Relaxed structures: Pb2MgZnSe4

In Pb2MgZnSe4, every Se atom was replaced by S or Te. Each began in the structure of Pb2MgZnSe4, and the atoms and the lattice relaxed within its symmetry.

Pb2MgZnSe4 (Pm), relaxed in HSE06:
{"group": "Pm", "cell": {"a": 6.536, "b": 4.193, "c": 9.129, "beta": 90.23}, "sites": [["Mg", "1b", 0.5115, 0.5, 0.1449], ["Pb", "1a", 0.0293, 0, 0.3176], ["Pb", "1a", 0.523, 0, 0.6778], ["Se", "1a", 0.0942, 0, 0.7228], ["Se", "1a", 0.5993, 0, 0.2926], ["Se", "1b", 0.1137, 0.5, 0.1173], ["Se", "1b", 0.6226, 0.5, 0.8738], ["Zn", "1b", 0.0031, 0.5, 0.8533]]}

Pb2MgZnS4 (Pm), unstable to distortion according to a learned potential, relaxed in PBEsol:
{"group": "Pm", "cell": {"a": 6.121, "b": 3.982, "c": 8.656, "beta": 90.71}, "sites": [["Mg", "1b", 0.5153, 0.5, 0.1429], ["Pb", "1a", 0.0386, 0, 0.3229], ["Pb", "1a", 0.5253, 0, 0.6717], ["S", "1a", 0.087, 0, 0.7263], ["S", "1a", 0.5977, 0, 0.2928], ["S", "1b", 0.1108, 0.5, 0.1168], ["S", "1b", 0.6198, 0.5, 0.8721], ["Zn", "1b", 0.0021, 0.5, 0.8546]]}

Pb2MgZnS4 (Pm), unstable to distortion according to a learned potential, relaxed in r2SCAN:
{"group": "Pm", "cell": {"a": 6.222, "b": 3.989, "c": 8.834, "beta": 90.79}, "sites": [["Mg", "1b", 0.5122, 0.5, 0.1376], ["Pb", "1a", 0.0318, 0, 0.3185], ["Pb", "1a", 0.5193, 0, 0.6766], ["S", "1a", 0.0928, 0, 0.7367], ["S", "1a", 0.6027, 0, 0.2804], ["S", "1b", 0.1136, 0.5, 0.1178], ["S", "1b", 0.6222, 0.5, 0.8724], ["Zn", "1b", 0.002, 0.5, 0.86]]}

Pb2MgZnTe4 (Pm), relaxed in PBEsol:
{"group": "Pm", "cell": {"a": 6.884, "b": 4.463, "c": 9.481, "beta": 90.27}, "sites": [["Mg", "1b", 0.5122, 0.5, 0.1563], ["Pb", "1a", 0.0416, 0, 0.3242], ["Pb", "1a", 0.5281, 0, 0.6705], ["Te", "1a", 0.0878, 0, 0.7041], ["Te", "1a", 0.6003, 0, 0.316], ["Te", "1b", 0.1091, 0.5, 0.1135], ["Te", "1b", 0.619, 0.5, 0.8739], ["Zn", "1b", 0.9984, 0.5, 0.8415]]}

Pb2MgZnTe4 (Pm), relaxed in r2SCAN:
{"group": "Pm", "cell": {"a": 7.077, "b": 4.478, "c": 9.599, "beta": 90.44}, "sites": [["Mg", "1b", 0.5089, 0.5, 0.1515], ["Pb", "1a", 0.0332, 0, 0.3219], ["Pb", "1a", 0.5205, 0, 0.673], ["Te", "1a", 0.0924, 0, 0.7122], ["Te", "1a", 0.6048, 0, 0.3065], ["Te", "1b", 0.1141, 0.5, 0.1151], ["Te", "1b", 0.6243, 0.5, 0.8734], ["Zn", "1b", 0.9983, 0.5, 0.8463]]}

Pb2MgZnS4 (Pm), held on the lattice of Pb2MgZnSe4, relaxed in HSE06:
{"group": "Pm", "cell": {"a": 6.537, "b": 4.192, "c": 9.131, "beta": 90.13}, "sites": [["Mg", "1b", 0.5069, 0.5, 0.1277], ["Pb", "1a", 0.0085, 0, 0.2969], ["Pb", "1a", 0.5071, 0, 0.6995], ["S", "1a", 0.1083, 0, 0.765], ["S", "1a", 0.6075, 0, 0.2486], ["S", "1b", 0.1198, 0.5, 0.1199], ["S", "1b", 0.6338, 0.5, 0.8716], ["Zn", "1b", 0.0047, 0.5, 0.8708]]}

Pb2MgZnS4 (Pm), held on the lattice of Pb2MgZnSe4, relaxed in PBEsol:
{"group": "Pm", "cell": {"a": 6.402, "b": 4.164, "c": 8.942, "beta": 90.42}, "sites": [["Mg", "1b", 0.5106, 0.5, 0.1331], ["Pb", "1a", 0.0185, 0, 0.3033], ["Pb", "1a", 0.5107, 0, 0.6909], ["S", "1a", 0.1004, 0, 0.7554], ["S", "1a", 0.6036, 0, 0.264], ["S", "1b", 0.1173, 0.5, 0.1178], ["S", "1b", 0.632, 0.5, 0.8703], ["Zn", "1b", 0.0034, 0.5, 0.8652]]}

Pb2MgZnS4 (Pm), held on the lattice of Pb2MgZnSe4, relaxed in r2SCAN:
{"group": "Pm", "cell": {"a": 6.533, "b": 4.168, "c": 9.084, "beta": 90.5}, "sites": [["Mg", "1b", 0.5073, 0.5, 0.1284], ["Pb", "1a", 0.0123, 0, 0.3002], ["Pb", "1a", 0.5057, 0, 0.6957], ["S", "1a", 0.105, 0, 0.7637], ["S", "1a", 0.6086, 0, 0.2519], ["S", "1b", 0.1202, 0.5, 0.1188], ["S", "1b", 0.6344, 0.5, 0.8714], ["Zn", "1b", 0.003, 0.5, 0.8698]]}
